Relaxed structures: Ni2B

In Ni2B, every Ni atom was replaced by Fe, Co or Pd. Each began in the structure of Ni2B, and the atoms and the lattice relaxed within its symmetry.

Pd2B (I4/mcm), unstable to distortion according to a learned potential, relaxed in PBE:
{"group": "I4/mcm", "cell": {"a": 5.416, "c": 4.895}, "sites": [["B", "4a", 0, 0, 0.25], ["Pd", "8h", 0.1768, 0.3232, 0.5]]}

Pd2B (I4/mcm), held on the lattice of Ni2B, relaxed in PBE:
{"group": "I4/mcm", "cell": {"a": 4.973, "c": 4.268}, "sites": [["B", "4a", 0, 0, 0.25], ["Pd", "8h", 0.1689, 0.3311, 0.5]]}
